Relaxed structures: Au2InPd7Sn2

Hydrostatic pressure was applied to Au2InPd7Sn2. The atoms and the lattice relaxed at each pressure.

Au2InPd7Sn2 (Cm), at 5 GPa, relaxed in r2SCAN:
{"group": "Cm", "cell": {"a": 5.912, "b": 9.065, "c": 7.403, "beta": 101.45}, "sites": [["Au", "4b", 0.4196, 0.2541, 0.675], ["In", "2a", 0.3691, 0, 0.4628], ["Pd", "2a", 0.1889, 0, 0.7737], ["Pd", "2a", 0.1998, 0.5, 0.7776], ["Pd", "2a", 0.3444, 0.5, 0.4219], ["Pd", "4b", 0.0865, 0.2456, 0.3398], ["Pd", "4b", 0.2532, 0.2464, 0.0082], ["Sn", "2a", 0.0207, 0, 0.101], ["Sn", "2a", 0.0272, 0.5, 0.0923]]}

Au2InPd7Sn2 (Cm), at 5 GPa, relaxed in PBEsol:
{"group": "Cm", "cell": {"a": 5.865, "b": 9.008, "c": 7.348, "beta": 101.43}, "sites": [["Au", "4b", 0.4194, 0.254, 0.6754], ["In", "2a", 0.3676, 0, 0.4622], ["Pd", "2a", 0.1884, 0, 0.774], ["Pd", "2a", 0.1996, 0.5, 0.7761], ["Pd", "2a", 0.35, 0.5, 0.4242], ["Pd", "4b", 0.0859, 0.248, 0.3398], ["Pd", "4b", 0.2525, 0.2468, 0.0074], ["Sn", "2a", 0.0205, 0, 0.1009], ["Sn", "2a", 0.0273, 0.5, 0.0926]]}

Au2InPd7Sn2 (Cm), at 10 GPa, relaxed in r2SCAN:
{"group": "Cm", "cell": {"a": 5.844, "b": 8.998, "c": 7.344, "beta": 101.38}, "sites": [["Au", "4b", 0.4192, 0.2539, 0.6746], ["In", "2a", 0.367, 0, 0.4618], ["Pd", "2a", 0.1895, 0, 0.7747], ["Pd", "2a", 0.1987, 0.5, 0.7767], ["Pd", "2a", 0.3503, 0.5, 0.4238], ["Pd", "4b", 0.0858, 0.2482, 0.3392], ["Pd", "4b", 0.2526, 0.2471, 0.0078], ["Sn", "2a", 0.0208, 0, 0.101], ["Sn", "2a", 0.0272, 0.5, 0.0939]]}

Au2InPd7Sn2 (Cm), at 10 GPa, relaxed in PBEsol:
{"group": "Cm", "cell": {"a": 5.803, "b": 8.946, "c": 7.293, "beta": 101.39}, "sites": [["Au", "4b", 0.4192, 0.2538, 0.6751], ["In", "2a", 0.3665, 0, 0.4612], ["Pd", "2a", 0.1889, 0, 0.7744], ["Pd", "2a", 0.1988, 0.5, 0.7757], ["Pd", "2a", 0.3525, 0.5, 0.4255], ["Pd", "4b", 0.0857, 0.249, 0.3394], ["Pd", "4b", 0.2522, 0.2472, 0.0073], ["Sn", "2a", 0.0207, 0, 0.101], ["Sn", "2a", 0.0273, 0.5, 0.0938]]}

Au2InPd7Sn2 (Cm), at 20 GPa, relaxed in r2SCAN:
{"group": "Cm", "cell": {"a": 5.74, "b": 8.885, "c": 7.242, "beta": 101.32}, "sites": [["Au", "4b", 0.419, 0.2536, 0.6743], ["In", "2a", 0.3656, 0, 0.4601], ["Pd", "2a", 0.1901, 0, 0.7752], ["Pd", "2a", 0.1978, 0.5, 0.776], ["Pd", "2a", 0.3536, 0.5, 0.426], ["Pd", "4b", 0.0854, 0.2494, 0.3388], ["Pd", "4b", 0.2523, 0.2477, 0.0075], ["Sn", "2a", 0.0211, 0, 0.1013], ["Sn", "2a", 0.0272, 0.5, 0.0954]]}

Au2InPd7Sn2 (Cm), at 20 GPa, relaxed in PBEsol:
{"group": "Cm", "cell": {"a": 5.706, "b": 8.839, "c": 7.198, "beta": 101.34}, "sites": [["Au", "4b", 0.419, 0.2535, 0.6747], ["In", "2a", 0.3655, 0, 0.4597], ["Pd", "2a", 0.1896, 0, 0.7748], ["Pd", "2a", 0.1981, 0.5, 0.7754], ["Pd", "2a", 0.3543, 0.5, 0.4271], ["Pd", "4b", 0.0854, 0.2497, 0.339], ["Pd", "4b", 0.2521, 0.2476, 0.0071], ["Sn", "2a", 0.0211, 0, 0.1014], ["Sn", "2a", 0.0273, 0.5, 0.0952]]}
